Relaxed structures: AgCrS2

In AgCrS2, every Cr atom was replaced by Sc or Sb. Each began in the structure of AgCrS2, and the atoms and the lattice relaxed within its symmetry.

AgCrS2 (R3m), spin-polarized, relaxed in PBE (VASP):
{"group": "R3m", "cell": {"a": 3.542, "c": 20.35}, "sites": [["Ag", "3a", 0, 0, 0.8459], ["Cr", "3a", 0, 0, 0.9992], ["S", "3a", 0, 0, 0.2668], ["S", "3a", 0, 0, 0.7267]]}

AgScS2 (R3m), relaxed in PBE (VASP):
{"group": "R3m", "cell": {"a": 3.766, "c": 20.633}, "sites": [["Ag", "3a", 0, 0, 0.1509], ["S", "3a", 0, 0, 0.2689], ["S", "3a", 0, 0, 0.7409], ["Sc", "3a", 0, 0, 0.0008]]}

AgSbS2 (R3m), unstable to distortion according to a learned potential, relaxed in r2SCAN (VASP):
{"group": "R3m", "cell": {"a": 3.906, "c": 21.41}, "sites": [["Ag", "3a", 0, 0, 0.1498], ["S", "3a", 0, 0, 0.2636], ["S", "3a", 0, 0, 0.7481], ["Sb", "3a", 0, 0, 0]]}
